Relaxed structures: N5S5Cl

In N5S5Cl, one Cl atom in 4 was replaced by Se or I. All runs used one cell of 44 atoms, in which the atoms and the lattice relaxed.

Se substituting for Cl in N5S5Cl (C2/c), 1 in 4, spin-polarized, relaxed in r2SCAN+D3(BJ):
{"group": "P-1", "cell": {"a": 7.96, "b": 8.145, "c": 14.523, "alpha": 81.35, "beta": 78.5, "gamma": 60.77}, "sites": [["Cl", "1b", 0, 0, 0.5], ["Cl", "2i", 0.017, 0.0227, 0.249], ["N", "2i", 0.0839, 0.4208, 0.8769], ["N", "2i", 0.111, 0.4686, 0.3608], ["N", "2i", 0.2921, 0.0773, 0.8294], ["N", "2i", 0.3101, 0.1131, 0.3475], ["N", "2i", 0.3904, 0.1985, 0.6187], ["N", "2i", 0.391, 0.8919, 0.5984], ["N", "2i", 0.4191, 0.2328, 0.1196], ["N", "2i", 0.4237, 0.9233, 0.0987], ["N", "2i", 0.4255, 0.4341, 0.8844], ["N", "2i", 0.4532, 0.4663, 0.3812], ["S", "2i", 0.0778, 0.2395, 0.8548], ["S", "2i", 0.1009, 0.2838, 0.3499], ["S", "2i", 0.1976, 0.5285, 0.8879], ["S", "2i", 0.2303, 0.5714, 0.3705], ["S", "2i", 0.2601, 0.1114, 0.6011], ["S", "2i", 0.2879, 0.1424, 0.1075], ["S", "2i", 0.3517, 0.7204, 0.6052], ["S", "2i", 0.3648, 0.8588, 0.8563], ["S", "2i", 0.3754, 0.7549, 0.1164], ["S", "2i", 0.3935, 0.8931, 0.3588], ["Se", "1a", 0, 0, 0]]}

Se substituting for Cl in N5S5Cl (C2/c), 1 in 4, spin-polarized, relaxed in rVV10:
{"group": "P-1", "cell": {"a": 8.044, "b": 8.154, "c": 14.57, "alpha": 87.98, "beta": 78.69, "gamma": 60.62}, "sites": [["Cl", "1b", 0, 0, 0.5], ["Cl", "2i", 0.038, 0.9766, 0.2492], ["N", "2i", 0.0755, 0.4714, 0.6202], ["N", "2i", 0.1307, 0.4415, 0.1157], ["N", "2i", 0.2859, 0.109, 0.5969], ["N", "2i", 0.3453, 0.0801, 0.098], ["N", "2i", 0.3507, 0.2355, 0.8808], ["N", "2i", 0.3754, 0.9195, 0.8267], ["N", "2i", 0.4083, 0.2035, 0.3827], ["N", "2i", 0.4217, 0.4732, 0.6379], ["N", "2i", 0.4252, 0.8859, 0.3459], ["N", "2i", 0.4896, 0.428, 0.1234], ["S", "2i", 0.0706, 0.2797, 0.6071], ["S", "2i", 0.1246, 0.2474, 0.1173], ["S", "2i", 0.1975, 0.5753, 0.6292], ["S", "2i", 0.2275, 0.1415, 0.8552], ["S", "2i", 0.2672, 0.5347, 0.1117], ["S", "2i", 0.2843, 0.1093, 0.36], ["S", "2i", 0.3231, 0.7557, 0.8527], ["S", "2i", 0.3724, 0.8861, 0.6007], ["S", "2i", 0.3829, 0.7151, 0.3509], ["S", "2i", 0.4265, 0.8576, 0.1068], ["Se", "1a", 0, 0, 0]]}

I substituting for Cl in N5S5Cl (C2/c), 1 in 4, relaxed in r2SCAN+D3(BJ):
{"group": "P-1", "cell": {"a": 8.008, "b": 8.167, "c": 14.949, "alpha": 84.09, "beta": 80.16, "gamma": 60.76}, "sites": [["Cl", "1b", 0, 0, 0.5], ["Cl", "2i", 0.0125, 0.0099, 0.2577], ["I", "1a", 0, 0, 0], ["N", "2i", 0.0964, 0.4489, 0.6113], ["N", "2i", 0.1115, 0.4648, 0.138], ["N", "2i", 0.2952, 0.0948, 0.5935], ["N", "2i", 0.3158, 0.1127, 0.107], ["N", "2i", 0.3829, 0.1956, 0.8601], ["N", "2i", 0.3991, 0.2142, 0.3835], ["N", "2i", 0.3999, 0.8891, 0.8214], ["N", "2i", 0.4045, 0.9084, 0.3544], ["N", "2i", 0.4382, 0.4477, 0.629], ["N", "2i", 0.4471, 0.4678, 0.1624], ["S", "2i", 0.0863, 0.2643, 0.5994], ["S", "2i", 0.1067, 0.2822, 0.1169], ["S", "2i", 0.2159, 0.5519, 0.6202], ["S", "2i", 0.2247, 0.5699, 0.1541], ["S", "2i", 0.26, 0.1061, 0.8358], ["S", "2i", 0.2715, 0.1266, 0.3627], ["S", "2i", 0.3578, 0.7192, 0.8286], ["S", "2i", 0.3668, 0.7373, 0.3589], ["S", "2i", 0.3833, 0.8753, 0.5978], ["S", "2i", 0.4041, 0.8929, 0.1148]]}

I substituting for Cl in N5S5Cl (C2/c), 1 in 4, relaxed in rVV10:
{"group": "P-1", "cell": {"a": 8.101, "b": 8.182, "c": 14.926, "alpha": 84.21, "beta": 79.9, "gamma": 60.37}, "sites": [["Cl", "1b", 0, 0, 0.5], ["Cl", "2i", 0.0144, 0.01, 0.2565], ["I", "1a", 0, 0, 0], ["N", "2i", 0.0892, 0.4542, 0.6141], ["N", "2i", 0.1071, 0.4672, 0.1355], ["N", "2i", 0.2958, 0.0957, 0.5929], ["N", "2i", 0.3199, 0.1106, 0.1012], ["N", "2i", 0.3814, 0.2045, 0.8624], ["N", "2i", 0.397, 0.2194, 0.3841], ["N", "2i", 0.4034, 0.8922, 0.8205], ["N", "2i", 0.409, 0.9074, 0.3523], ["N", "2i", 0.4356, 0.4535, 0.6301], ["N", "2i", 0.4478, 0.4693, 0.1586], ["S", "2i", 0.0829, 0.2651, 0.6017], ["S", "2i", 0.1064, 0.28, 0.1141], ["S", "2i", 0.2109, 0.5568, 0.6226], ["S", "2i", 0.2232, 0.5717, 0.1507], ["S", "2i", 0.2599, 0.113, 0.8371], ["S", "2i", 0.271, 0.1289, 0.3629], ["S", "2i", 0.3571, 0.7226, 0.8317], ["S", "2i", 0.368, 0.736, 0.3583], ["S", "2i", 0.3837, 0.8724, 0.5978], ["S", "2i", 0.405, 0.8873, 0.1115]]}
